Relaxed structures: NbWMoSe6

Biaxial strain was applied to NbWMoSe6 in the (010) plane. Positive strain is tensile. Indices refer to the conventional cell of the ordered crystal (Cm). The atoms and the rest of the lattice relaxed, so that the only stress is the imposed one.

NbWMoSe6 (Cm), -1% biaxial strain in the (010) plane, relaxed in r2SCAN+D3(BJ):
{"group": "Cm", "cell": {"a": 12.766, "b": 3.374, "c": 9.966, "beta": 120.81}, "sites": [["Mo", "2a", 0.443, 0, 0.8863], ["Nb", "2a", 0.1085, 0, 0.2182], ["Se", "2a", 0.0054, 0, 0.7508], ["Se", "2a", 0.1091, 0, 0.4777], ["Se", "2a", 0.171, 0.5, 0.078], ["Se", "2a", 0.2736, 0.5, 0.807], ["Se", "2a", 0.34, 0, 0.4205], ["Se", "2a", 0.4348, 0, 0.1352], ["W", "2a", 0.28, 0.5, 0.5599]]}

NbWMoSe6 (Cm), -1% biaxial strain in the (010) plane, relaxed in rVV10:
{"group": "Cm", "cell": {"a": 12.896, "b": 3.43, "c": 10.101, "beta": 120.62}, "sites": [["Mo", "2a", 0.443, 0, 0.8864], ["Nb", "2a", 0.1084, 0, 0.2183], ["Se", "2a", 0.0065, 0, 0.7506], ["Se", "2a", 0.1078, 0, 0.4776], ["Se", "2a", 0.1722, 0.5, 0.0782], ["Se", "2a", 0.2725, 0.5, 0.8072], ["Se", "2a", 0.341, 0, 0.4199], ["Se", "2a", 0.434, 0, 0.1357], ["W", "2a", 0.2799, 0.5, 0.5598]]}

NbWMoSe6 (Cm), -2% biaxial strain in the (010) plane, relaxed in r2SCAN+D3(BJ):
{"group": "Cm", "cell": {"a": 12.637, "b": 3.388, "c": 9.865, "beta": 120.81}, "sites": [["Mo", "2a", 0.4427, 0, 0.8859], ["Nb", "2a", 0.1083, 0, 0.2179], ["Se", "2a", 0.0068, 0, 0.7508], ["Se", "2a", 0.1079, 0, 0.4781], ["Se", "2a", 0.1724, 0.5, 0.0782], ["Se", "2a", 0.2724, 0.5, 0.8075], ["Se", "2a", 0.3414, 0, 0.4202], ["Se", "2a", 0.4337, 0, 0.1359], ["W", "2a", 0.2797, 0.5, 0.5593]]}

NbWMoSe6 (Cm), -2% biaxial strain in the (010) plane, relaxed in rVV10:
{"group": "Cm", "cell": {"a": 12.765, "b": 3.445, "c": 9.999, "beta": 120.62}, "sites": [["Mo", "2a", 0.0573, 0.5, 0.1141], ["Nb", "2a", 0.3918, 0.5, 0.7821], ["Se", "2a", 0.067, 0.5, 0.8637], ["Se", "2a", 0.1576, 0.5, 0.5803], ["Se", "2a", 0.2286, 0, 0.1923], ["Se", "2a", 0.3265, 0, 0.9217], ["Se", "2a", 0.3933, 0.5, 0.522], ["Se", "2a", 0.4921, 0.5, 0.2494], ["W", "2a", 0.2204, 0, 0.4409]]}

NbWMoSe6 (Cm), -3% biaxial strain in the (010) plane, relaxed in r2SCAN+D3(BJ):
{"group": "Cm", "cell": {"a": 12.508, "b": 3.403, "c": 9.765, "beta": 120.81}, "sites": [["Mo", "2a", 0.4424, 0, 0.8853], ["Nb", "2a", 0.108, 0, 0.2176], ["Se", "2a", 0.0082, 0, 0.7509], ["Se", "2a", 0.1067, 0, 0.4785], ["Se", "2a", 0.1738, 0.5, 0.0784], ["Se", "2a", 0.2713, 0.5, 0.8079], ["Se", "2a", 0.3428, 0, 0.42], ["Se", "2a", 0.4328, 0, 0.1365], ["W", "2a", 0.2794, 0.5, 0.5586]]}

NbWMoSe6 (Cm), -3% biaxial strain in the (010) plane, relaxed in rVV10:
{"group": "Cm", "cell": {"a": 12.635, "b": 3.463, "c": 9.897, "beta": 120.62}, "sites": [["Mo", "2a", 0.4424, 0, 0.8854], ["Nb", "2a", 0.108, 0, 0.2175], ["Se", "2a", 0.0092, 0, 0.7507], ["Se", "2a", 0.1055, 0, 0.4784], ["Se", "2a", 0.1748, 0.5, 0.0786], ["Se", "2a", 0.2703, 0.5, 0.8081], ["Se", "2a", 0.3437, 0, 0.4196], ["Se", "2a", 0.4321, 0, 0.137], ["W", "2a", 0.2793, 0.5, 0.5584]]}

NbWMoSe6 (Cm), -3% biaxial strain in the (010) plane, other dimensions held, relaxed in r2SCAN+D3(BJ):
{"group": "Cm", "cell": {"a": 12.508, "b": 3.363, "c": 9.765, "beta": 120.81}, "sites": [["Mo", "2a", 0.4426, 0, 0.8857], ["Nb", "2a", 0.1082, 0, 0.2181], ["Se", "2a", 0.0086, 0, 0.7505], ["Se", "2a", 0.1061, 0, 0.4783], ["Se", "2a", 0.1742, 0.5, 0.0781], ["Se", "2a", 0.2708, 0.5, 0.8079], ["Se", "2a", 0.343, 0, 0.4195], ["Se", "2a", 0.4321, 0, 0.1365], ["W", "2a", 0.2796, 0.5, 0.559]]}

NbWMoSe6 (Cm), -3% biaxial strain in the (010) plane, other dimensions held, relaxed in rVV10:
{"group": "Cm", "cell": {"a": 12.635, "b": 3.416, "c": 9.897, "beta": 120.62}, "sites": [["Mo", "2a", 0.0574, 0.5, 0.1142], ["Nb", "2a", 0.3918, 0.5, 0.7819], ["Se", "2a", 0.0686, 0.5, 0.8631], ["Se", "2a", 0.156, 0.5, 0.581], ["Se", "2a", 0.2303, 0, 0.1919], ["Se", "2a", 0.3247, 0, 0.9217], ["Se", "2a", 0.3951, 0.5, 0.5218], ["Se", "2a", 0.4904, 0.5, 0.2496], ["W", "2a", 0.2205, 0, 0.4411]]}
